Crystal record: Ta3NbPd8 (C2/m)

Ta3NbPd8 was modelled from TaPd2 (Immm) by replacing 25% of the Ta by Nb in an ordered pattern.

r2SCAN: meta-GGA DFT (our DFT code), gave the structure
PBEsol: plane-wave DFT (our DFT code), relaxed for itself
PET-MAD-S 1.6: machine-learned potential, relaxed for itself

Computing times, on virtual CPUs of a shared AMD EPYC server
Method | k-points | One run
r2SCAN (our DFT code) | 7×5×5 | 1.8 min on 1 CPU
PBEsol (our DFT code) | 7×5×5 | 71 s on 1 CPU
revTPSS (VASP) | 7×5×5 | not given
PET-MAD-S 1.6 | n/a | under 1 s on 1 CPU
One run is the wall time to compute the 12-atom cell from scratch, at fixed geometry with those k-points, plus any analysis of its bands, orbitals and charges, which differs between methods.

The density of states is a broadened average over interpolated bands, and can be 20% or more from the value at the Fermi level itself.

data_Ta3NbPd8
_symmetry_space_group_name_H-M 'C2/m'
_symmetry_Int_Tables_number 12
_cell_length_a 9.432
_cell_length_b 8.434
_cell_length_c 4.807
_cell_angle_alpha 90
_cell_angle_beta 102.57
_cell_angle_gamma 90
loop_
_atom_site_label
_atom_site_fract_x
_atom_site_fract_y
_atom_site_fract_z
Pd1 0.2513 0.1655 0.2518
Pd2 0 0.3353 0
Pd3 0 0.1657 0.5
Nb1 0 0 0
Ta1 0.7518 0 0.2468
Ta2 0 0.5 0.5

Property | r2SCAN | PBEsol | PET-MAD-S 1.6
Formation energy (eV/atom) | −0.456 | −0.483 | −0.447
Volume per atom (Å³) | 15.55 | 15.26 | 15.52
Bulk modulus (GPa) | n/a | 230 | 194
Density of states within 0.4 eV of E_F (states/eV per atom) | 0.57 | 0.60 | n/a
Shear modulus (GPa) | n/a | 88 | 73
Debye temperature from elasticity (K) | n/a | 343 | 314

It has no band gap in r2SCAN, and the states at the Fermi level are mainly Ta d and Pd d.

At 0 K, r2SCAN finds no imaginary vibration at the zone centre.